Computed properties of MgRh5 (R32)

The starting structure is a calculated one from the Alexandria database (agm002161119).

The geometry is from r2SCAN (our DFT code, 500 eV cutoff) under symmetry constraints. Values from the hybrid HSE06 (our DFT code) and PBEsol (our DFT code) follow a separate relaxation.

Computing times, on virtual CPUs of a shared Intel Xeon server
Method | k-points | One run
r2SCAN (our DFT code) | 9×9×9 | 2.4 min on 1 CPU
PBEsol (our DFT code) | 9×9×9 | 83 s on 1 CPU
mBEEF (VASP) | 9×9×9 | not given
r2SCAN+SOC (our DFT code) | 9×9×9 | 2.6 min on 2 CPUs
HSE12s (our DFT code) | 7×7×7 | 2.8 min on 4 CPUs
HSE06 (our DFT code) | 7×7×7 | 2.5 min on 4 CPUs
One run is the wall time to compute the 6-atom cell from scratch, at fixed geometry with those k-points, plus any analysis of its bands, orbitals and charges, which differs between methods.

HSE06 tends to make a metal's bands too wide and its moments too large, so a GGA is often nearer to measurement. The density of states is a broadened average over interpolated bands, and can be 20% or more from the value at the Fermi level itself.

The crystal is trigonal (R32). Its primitive cell in JSON:
{"lattice_angstrom": [[0.0, -2.7289, 4.3488], [2.3633, 1.3645, 4.3488], [-2.3633, 1.3645, 4.3488]], "species": ["Mg", "Rh", "Rh", "Rh", "Rh", "Rh"], "fractional": [[0.0, 0.0, 0.0], [0.3293, 0.3293, 0.3293], [0.6707, 0.6707, 0.6707], [0.8314, 0.1686, 0.5], [0.5, 0.8314, 0.1686], [0.1686, 0.5, 0.8314]]}

Formation energy (eV/atom): r2SCAN gives −0.126, HSE06 gives −0.154, PBEsol gives −0.101
Volume per atom (Å³): r2SCAN gives 14.02, HSE06 gives 13.82, PBEsol gives 13.82
Bulk modulus (GPa): HSE06 gives 228, PBEsol gives 231
Density of states at E_F (states/eV per atom): r2SCAN gives 1.38, HSE06 gives 0.92, PBEsol gives 1.42
Shear modulus (GPa): HSE06 gives 87, PBEsol gives 99
Debye temperature from elasticity (K): HSE06 gives 395, PBEsol gives 420

It has no band gap in r2SCAN, and the states at the Fermi level are mainly Rh d. It has none in HSE12s or HSE06 either.

At 0 K, r2SCAN finds no imaginary vibration at the zone centre, though the hybrid HSE12s in our DFT code finds it unstable, with imaginary vibration at the zone centre (down to 73i cm⁻¹).